NaScBiSb3 (Pm)

NaScBiSb3 was modelled from NaScSb4 (Pm; itself made from CaSb2 by substitution) by replacing 25% of the Sb by Bi in an ordered pattern.

How was it computed?
The DFT code relaxed the cell in PBE, with the DFT code's soft PAW datasets, plane waves to 420 eV, Gaussian smearing of 0.1 eV. A copy was also relaxed with the machine-learned potential PET-OMat-S.

Computing times, on virtual CPUs of a shared Intel Xeon (Granite Rapids) server
Method | k-points | One run
PBE | 9×9×5 | 5 min on 1 CPU
r2SCAN | 9×9×5 | 3.3 min on 1 CPU
PET-OMat-S | n/a | under 1 s on 1 CPU
One run is the wall time to compute the 6-atom cell from scratch, at fixed geometry with those k-points, plus any analysis of its bands, orbitals and charges, which differs between methods.

The relaxed crystal lies within 0.1 Å of the higher symmetry Amm2. In a test of crystals so near a higher symmetry, about one in twenty had stopped over 1 meV per atom short of its minimum. The density of states is a broadened average over interpolated bands, and can be 20% or more from the value at the Fermi level itself.

Where are the atoms?
The crystal is monoclinic, Pm (No. 6), with a = 4.569 Å, b = 4.294 Å, c = 8.878 Å, β = 104.7°. Its sites are Na 1b (0.895, 1/2, 0.293); Sc 1a (0.102, 0, 0.700); Bi 1a (0.736, 0, 0.972); Sb 1b (0.241, 1/2, 0.983), 1a (0.452, 0, 0.408), 1b (0.575, 1/2, 0.645).

What does the calculation predict?
Formation energy (eV/atom): PBE gives −0.321, PET-OMat-S gives −0.316
Volume per atom (Å³): PBE gives 28.09, PET-OMat-S gives 28.52
Bulk modulus (GPa): PET-OMat-S gives 33
Density of states within 0.4 eV of E_F (states/eV per atom): PBE gives 0.41

It has no band gap in PBE, and the states at the Fermi level are mainly Sb p and Sc d.

What is known of its stability?
At 0 K, PET-OMat-S finds no imaginary vibration in a supercell of 24 atoms. Its PBE energy of mixing from NaScSb4 and NaScBi4 in the Pm structure is +9 meV/atom.